Relaxed structures: V3Ge

A uniaxial stress strained V3Ge along [001]. Positive strain is tensile. The atoms and the rest of the lattice relaxed, so that the only stress is the imposed one.

V3Ge (Pm-3n), relaxed in rev-vdW-DF2 (CP2K):
{"group": "Pm-3n", "cell": {"a": 4.753}, "sites": [["Ge", "2a", 0, 0, 0], ["V", "6c", 0, 0.5, 0.25]]}

V3Ge (Pm-3n), -0.5% uniaxial strain along [001], relaxed in PBEsol (our DFT code):
{"group": "P4_2/mmc", "cell": {"a": 4.716, "c": 4.682}, "sites": [["Ge", "2c", 0, 0.5, 0], ["V", "2e", 0, 0, 0.25], ["V", "4k", 0.2528, 0.5, 0.5]]}

V3Ge (Pm-3n), -0.5% uniaxial strain along [001], relaxed in rVV10 (VASP):
{"group": "P4_2/mmc", "cell": {"a": 4.79, "c": 4.758}, "sites": [["Ge", "2c", 0, 0.5, 0], ["V", "2e", 0, 0, 0.25], ["V", "4k", 0.2515, 0.5, 0.5]]}

V3Ge (Pm-3n), -0.5% uniaxial strain along [001], relaxed in r2SCAN (our DFT code):
{"group": "P4_2/mmc", "cell": {"a": 4.745, "c": 4.713}, "sites": [["Ge", "2c", 0, 0.5, 0], ["V", "2e", 0, 0, 0.25], ["V", "4k", 0.2518, 0.5, 0.5]]}

V3Ge (Pm-3n), -0.5% uniaxial strain along [001], relaxed in TM (VASP):
{"group": "P4_2/mmc", "cell": {"a": 4.735, "c": 4.703}, "sites": [["Ge", "2c", 0, 0.5, 0], ["V", "2e", 0, 0, 0.25], ["V", "4k", 0.2512, 0.5, 0.5]]}

V3Ge (Pm-3n), -0.5% uniaxial strain along [001], relaxed in HSE06 (our DFT code):
{"group": "P4_2/mmc", "cell": {"a": 4.73, "c": 4.694}, "sites": [["Ge", "2c", 0, 0.5, 0], ["V", "2e", 0, 0, 0.25], ["V", "4k", 0.2531, 0.5, 0.5]]}

V3Ge (Pm-3n), -0.5% uniaxial strain along [001], relaxed in HSE12s (our DFT code):
{"group": "P4_2/mmc", "cell": {"a": 4.721, "c": 4.684}, "sites": [["Ge", "2c", 0, 0.5, 0], ["V", "2e", 0, 0, 0.25], ["V", "4k", 0.2531, 0.5, 0.5]]}

V3Ge (Pm-3n), -1% uniaxial strain along [001], relaxed in PBEsol (our DFT code):
{"group": "P4_2/mmc", "cell": {"a": 4.725, "c": 4.658}, "sites": [["Ge", "2c", 0, 0.5, 0], ["V", "2e", 0, 0, 0.25], ["V", "4k", 0.2547, 0.5, 0.5]]}

V3Ge (Pm-3n), -1% uniaxial strain along [001], relaxed in rVV10 (VASP):
{"group": "P4_2/mmc", "cell": {"a": 4.799, "c": 4.734}, "sites": [["Ge", "2c", 0, 0.5, 0], ["V", "2e", 0, 0, 0.25], ["V", "4k", 0.2529, 0.5, 0.5]]}

V3Ge (Pm-3n), -1% uniaxial strain along [001], relaxed in r2SCAN (our DFT code):
{"group": "P4_2/mmc", "cell": {"a": 4.754, "c": 4.689}, "sites": [["Ge", "2c", 0, 0.5, 0], ["V", "2e", 0, 0, 0.25], ["V", "4k", 0.2533, 0.5, 0.5]]}

V3Ge (Pm-3n), -1% uniaxial strain along [001], relaxed in TM (VASP):
{"group": "P4_2/mmc", "cell": {"a": 4.742, "c": 4.679}, "sites": [["Ge", "2c", 0, 0.5, 0], ["V", "2e", 0, 0, 0.25], ["V", "4k", 0.2513, 0.5, 0.5]]}

V3Ge (Pm-3n), -1% uniaxial strain along [001], relaxed in HSE06 (our DFT code):
{"group": "P4_2/mmc", "cell": {"a": 4.736, "c": 4.67}, "sites": [["Ge", "2c", 0, 0.5, 0], ["V", "2e", 0, 0, 0.25], ["V", "4k", 0.2536, 0.5, 0.5]]}

V3Ge (Pm-3n), -1% uniaxial strain along [001], relaxed in HSE12s (our DFT code):
{"group": "P4_2/mmc", "cell": {"a": 4.726, "c": 4.661}, "sites": [["Ge", "2c", 0, 0.5, 0], ["V", "2e", 0, 0, 0.25], ["V", "4k", 0.2535, 0.5, 0.5]]}

V3Ge (Pm-3n), -1.5% uniaxial strain along [001], relaxed in PBEsol (our DFT code) (doubtful):
{"group": "P4_2/mmc", "cell": {"a": 4.732, "c": 4.635}, "sites": [["Ge", "2c", 0, 0.5, 0], ["V", "2e", 0, 0, 0.25], ["V", "4k", 0.2561, 0.5, 0.5]]}

V3Ge (Pm-3n), -1.5% uniaxial strain along [001], relaxed in rVV10 (VASP):
{"group": "P4_2/mmc", "cell": {"a": 4.807, "c": 4.71}, "sites": [["Ge", "2c", 0, 0.5, 0], ["V", "2e", 0, 0, 0.25], ["V", "4k", 0.2542, 0.5, 0.5]]}

V3Ge (Pm-3n), -1.5% uniaxial strain along [001], relaxed in r2SCAN (our DFT code):
{"group": "P4_2/mmc", "cell": {"a": 4.761, "c": 4.665}, "sites": [["Ge", "2c", 0, 0.5, 0], ["V", "2e", 0, 0, 0.25], ["V", "4k", 0.2546, 0.5, 0.5]]}

V3Ge (Pm-3n), -1.5% uniaxial strain along [001], relaxed in TM (VASP):
{"group": "P4_2/mmc", "cell": {"a": 4.75, "c": 4.655}, "sites": [["Ge", "2c", 0, 0.5, 0], ["V", "2e", 0, 0, 0.25], ["V", "4k", 0.2523, 0.5, 0.5]]}

V3Ge (Pm-3n), -1.5% uniaxial strain along [001], relaxed in HSE06 (our DFT code):
{"group": "P4_2/mmc", "cell": {"a": 4.741, "c": 4.647}, "sites": [["Ge", "2c", 0, 0.5, 0], ["V", "2e", 0, 0, 0.25], ["V", "4k", 0.254, 0.5, 0.5]]}

V3Ge (Pm-3n), -1.5% uniaxial strain along [001], relaxed in HSE12s (our DFT code):
{"group": "P4_2/mmc", "cell": {"a": 4.731, "c": 4.637}, "sites": [["Ge", "2c", 0, 0.5, 0], ["V", "2e", 0, 0, 0.25], ["V", "4k", 0.2539, 0.5, 0.5]]}

V3Ge (Pm-3n), -1.5% uniaxial strain along [001], relaxed in rev-vdW-DF2 (CP2K):
{"group": "P4_2/mmc", "cell": {"a": 4.777, "c": 4.682}, "sites": [["Ge", "2c", 0, 0.5, 0], ["V", "2e", 0, 0, 0.25], ["V", "4k", 0.254, 0.5, 0.5]]}

V3Ge (Pm-3n), -1.5% uniaxial strain along [001], other dimensions held, relaxed in PBEsol (our DFT code):
{"group": "P4_2/mmc", "cell": {"a": 4.705, "c": 4.635}, "sites": [["Ge", "2c", 0, 0.5, 0], ["V", "2e", 0, 0, 0.25], ["V", "4k", 0.255, 0.5, 0.5]]}

V3Ge (Pm-3n), -1.5% uniaxial strain along [001], other dimensions held, relaxed in rVV10 (VASP):
{"group": "P4_2/mmc", "cell": {"a": 4.782, "c": 4.71}, "sites": [["Ge", "2c", 0, 0.5, 0], ["V", "2e", 0, 0, 0.25], ["V", "4k", 0.2533, 0.5, 0.5]]}

V3Ge (Pm-3n), -1.5% uniaxial strain along [001], other dimensions held, relaxed in r2SCAN (our DFT code):
{"group": "P4_2/mmc", "cell": {"a": 4.736, "c": 4.665}, "sites": [["Ge", "2c", 0, 0.5, 0], ["V", "2e", 0, 0, 0.25], ["V", "4k", 0.2537, 0.5, 0.5]]}

V3Ge (Pm-3n), -1.5% uniaxial strain along [001], other dimensions held, relaxed in TM (VASP):
{"group": "P4_2/mmc", "cell": {"a": 4.726, "c": 4.655}, "sites": [["Ge", "2c", 0, 0.5, 0], ["V", "2e", 0, 0, 0.25], ["V", "4k", 0.2514, 0.5, 0.5]]}

V3Ge (Pm-3n), -1.5% uniaxial strain along [001], other dimensions held, relaxed in HSE06 (our DFT code):
{"group": "P4_2/mmc", "cell": {"a": 4.717, "c": 4.647}, "sites": [["Ge", "2c", 0, 0.5, 0], ["V", "2e", 0, 0, 0.25], ["V", "4k", 0.2537, 0.5, 0.5]]}

V3Ge (Pm-3n), -1.5% uniaxial strain along [001], other dimensions held, relaxed in HSE12s (our DFT code):
{"group": "P4_2/mmc", "cell": {"a": 4.708, "c": 4.637}, "sites": [["Ge", "2c", 0, 0.5, 0], ["V", "2e", 0, 0, 0.25], ["V", "4k", 0.2536, 0.5, 0.5]]}
